Relaxed structures: InGaP2

In InGaP2, one P atom in 12 (next to 4 In) was replaced by Si or Te. All runs used one cell of 24 atoms, in which the atoms and the lattice relaxed.

Si substituting for P (next to 4 In) in InGaP2 (P-4m2), 1 in 12, relaxed in PBEsol (VASP):
24
Lattice="-3.9635 3.9643 0 -3.9635 -3.9643 0 3.9635 0 17.3722" pbc="T T T"
P -5.945 0 1.297
P -1.982 0 1.318
Ga -1.982 -1.993 2.632
Ga -1.982 1.993 2.632
P -3.964 -1.982 3.945
P -3.964 1.982 3.945
In -3.97 0 5.514
In 0.006 0 5.514
Si -5.945 0 7.127
P -1.982 0 7.128
In -1.982 -1.989 8.737
In -1.982 1.989 8.737
P 0 -1.982 10.297
P 0 1.982 10.297
In -3.975 0 11.846
In 0.012 0 11.846
P -1.982 0 13.392
P 1.982 0 13.415
Ga -1.982 -1.976 14.714
Ga -1.982 1.976 14.714
P 0 -1.982 16.037
P 0 1.982 16.037
Ga 0.006 0 17.359
Ga 3.958 0 17.359

Te substituting for P (next to 4 In) in InGaP2 (P-4m2), 1 in 12, relaxed in PBEsol (VASP):
24
Lattice="-4.0457 4.0296 0 -4.0457 -4.0296 0 4.0457 0 17.2262" pbc="T T T"
P -6.069 0 1.231
P -2.023 0 1.268
Ga -2.023 -2.036 2.525
Ga -2.023 2.036 2.525
P -4.046 -2.015 3.822
P -4.046 2.015 3.822
In -3.858 0 5.3
In -0.188 0 5.3
P -2.023 0 7.042
Te -6.069 0 7.069
In -2.023 -1.799 8.825
In -2.023 1.799 8.825
P 0 -2.015 10.284
P 0 2.015 10.284
In -4.072 0 11.831
In 0.026 0 11.831
P -2.023 0 13.317
P 2.023 0 13.36
Ga -2.023 -2.002 14.634
Ga -2.023 2.002 14.634
P 0 -2.015 15.911
P 0 2.015 15.911
Ga 0.012 0 17.194
Ga 4.034 0 17.194
